Relaxed structures: Y4ZrN5

One point defect at a time was put into Y4ZrN5: Y vacancy; Zr-on-Y antisite. The perfect cell has 30 atoms. Its lattice was held, and the atoms relaxed.

A neutral Y vacancy in Y4ZrN5 (I4/m), 30-atom cell, relaxed in r2SCAN:
29
Lattice="0 7.6191 0 7.6191 0 0 3.8095 -3.8095 -7.2325" pbc="T T T"
N 9.411 -3.172 -7.216
N 4.36 -1.611 -7.231
N 7.651 0.133 -7.041
Zr 7.6 -0.046 -4.956
Y 4.647 -1.548 -4.897
Y 3.03 1.509 -4.898
Y 6.119 3.073 -4.915
Y 9.097 4.602 -4.886
N 9.762 -0.721 -4.816
N 5.446 0.695 -4.817
N 8.329 2.249 -4.808
N 3.84 3.83 -4.741
N 6.917 -2.147 -4.647
N 3.118 1.692 -2.601
Zr 3.787 3.737 -2.55
Y 2.301 -0.754 -2.37
Y 5.306 0.782 -2.389
Y 8.454 2.251 -2.384
N 5.933 3.096 -2.411
N 1.664 4.5 -2.413
Y 6.833 5.337 -2.377
N 4.53 6.065 -2.409
N 7.659 0.027 -2.27
Zr 0.056 0.053 -0.075
Y 5.982 2.993 -0.024
Y 1.557 4.478 -0.024
N 6.873 5.374 -0.003
Y 4.549 6.151 -0.019
N 2.118 6.718 -0.003

A neutral Y vacancy in Y4ZrN5 (I4/m), 30-atom cell, relaxed in PBEsol:
29
Lattice="0 7.5595 0 7.5595 0 0 3.7797 -3.7797 -7.173" pbc="T T T"
N 9.328 -3.143 -7.158
N 7.59 0.128 -6.999
Y 4.604 -1.535 -4.856
Zr 7.544 -0.038 -4.897
Y 3.012 1.499 -4.85
Y 6.07 3.053 -4.869
N 9.692 -0.718 -4.777
N 5.4 0.694 -4.777
N 8.264 2.227 -4.771
Y 9.03 4.562 -4.845
N 3.808 3.799 -4.718
N 6.861 -2.134 -4.614
N 3.092 1.676 -2.572
Zr 3.759 3.72 -2.511
Y 2.281 -0.744 -2.353
Y 5.266 0.774 -2.369
Y 8.381 2.233 -2.362
N 5.895 3.069 -2.393
N 1.647 4.47 -2.394
Y 6.786 5.294 -2.361
N 4.495 6.01 -2.391
N 7.596 0.025 -2.271
Zr 0.051 0.038 -0.062
N 0.551 2.184 0
Y 5.938 2.972 -0.022
Y 1.545 4.441 -0.022
N 6.82 5.342 -0.002
Y 4.513 6.099 -0.02
N 2.103 6.668 -0.006

A neutral Zr-on-Y antisite in Y4ZrN5 (I4/m), 30-atom cell, relaxed in r2SCAN:
30
Lattice="0 7.6191 0 7.6191 0 0 3.8095 -3.8095 -7.2325" pbc="T T T"
N 6.882 -2.204 -4.911
Y 4.575 -1.533 -4.825
N 9.808 -0.728 -4.826
Zr 7.617 -0.002 -4.836
N 5.432 0.729 -4.824
Y 3.048 1.531 -4.816
N 8.35 2.181 -4.824
Y 6.09 3.051 -4.824
N 3.809 3.807 -4.829
Y 9.145 4.571 -4.834
Y 2.281 -0.759 -2.409
N 7.619 -0.002 -2.404
Y 5.335 0.762 -2.399
Y 8.384 2.277 -2.408
N 5.998 3.082 -2.406
Zr 3.808 3.808 -2.397
N 1.622 4.538 -2.408
Y 6.858 5.34 -2.417
N 4.541 5.99 -2.408
N 3.072 1.605 -2.322
N 5.337 0.759 0
Zr 3.027 1.543 0
N 0.825 2.184 0
Y 6.086 3.039 0
N 3.789 3.736 0
Y 1.534 4.574 0
N 6.895 5.441 0
Y 4.569 6.097 0
N 2.215 6.973 0
Zr 0.02 7.612 0

A neutral Zr-on-Y antisite in Y4ZrN5 (I4/m), 30-atom cell, relaxed in PBEsol:
30
Lattice="0 7.5595 0 7.5595 0 0 3.7797 -3.7797 -7.173" pbc="T T T"
N 6.828 -2.188 -4.871
Y 4.538 -1.519 -4.785
N 9.732 -0.723 -4.786
Zr 7.558 -0.002 -4.793
N 5.388 0.724 -4.784
Y 3.025 1.517 -4.775
N 8.285 2.164 -4.784
Y 6.043 3.027 -4.784
N 3.779 3.778 -4.787
Y 9.072 4.534 -4.792
Y 2.264 -0.752 -2.389
N 7.559 -0.002 -2.385
Y 5.292 0.754 -2.381
Y 8.318 2.261 -2.388
N 5.953 3.056 -2.387
Zr 3.779 3.778 -2.38
N 1.608 4.504 -2.389
Y 6.805 5.297 -2.398
N 4.506 5.944 -2.389
N 3.048 1.592 -2.302
N 5.296 0.753 0
Zr 3.007 1.528 0
N 0.817 2.168 0
Y 6.041 3.018 0
N 3.76 3.707 0
Y 1.522 4.539 0
N 6.84 5.397 0
Y 4.532 6.047 0
N 2.2 6.918 0
Zr 0.015 7.555 0
